Relaxed structures: Sr2ZrSnO6

Biaxial strain was applied to Sr2ZrSnO6 in the (001) plane. Positive strain is tensile. The atoms and the rest of the lattice relaxed, so that the only stress is the imposed one.

Sr2ZrSnO6 (P4/m), -1% biaxial strain in the (001) plane, relaxed in PBEsol (GPAW):
{"group": "P4/m", "cell": {"a": 5.644, "c": 4.172}, "sites": [["O", "1a", 0, 0, 0], ["O", "1c", 0.5, 0.5, 0], ["O", "4k", 0.1937, 0.3036, 0.5], ["Sn", "1b", 0, 0, 0.5], ["Sr", "2e", 0, 0.5, 0], ["Zr", "1d", 0.5, 0.5, 0.5]]}

Sr2ZrSnO6 (P4/m), +1% biaxial strain in the (001) plane, relaxed in PBEsol (GPAW):
{"group": "P4/m", "cell": {"a": 5.758, "c": 4.122}, "sites": [["O", "1a", 0, 0, 0], ["O", "1c", 0.5, 0.5, 0], ["O", "4k", 0.2009, 0.2967, 0.5], ["Sn", "1b", 0, 0, 0.5], ["Sr", "2e", 0, 0.5, 0], ["Zr", "1d", 0.5, 0.5, 0.5]]}

Sr2ZrSnO6 (P4/m), +2% biaxial strain in the (001) plane, relaxed in PBEsol (GPAW):
{"group": "P4/m", "cell": {"a": 5.815, "c": 4.1}, "sites": [["O", "1a", 0, 0, 0], ["O", "1c", 0.5, 0.5, 0], ["O", "4k", 0.2041, 0.2937, 0.5], ["Sn", "1b", 0, 0, 0.5], ["Sr", "2e", 0, 0.5, 0], ["Zr", "1d", 0.5, 0.5, 0.5]]}

Sr2ZrSnO6 (P4/m), +2% biaxial strain in the (001) plane, other dimensions held, relaxed in PBEsol (GPAW):
{"group": "P4/m", "cell": {"a": 5.815, "c": 4.148}, "sites": [["O", "1a", 0, 0, 0], ["O", "1c", 0.5, 0.5, 0], ["O", "4k", 0.2035, 0.2944, 0.5], ["Sn", "1b", 0, 0, 0.5], ["Sr", "2e", 0, 0.5, 0], ["Zr", "1d", 0.5, 0.5, 0.5]]}
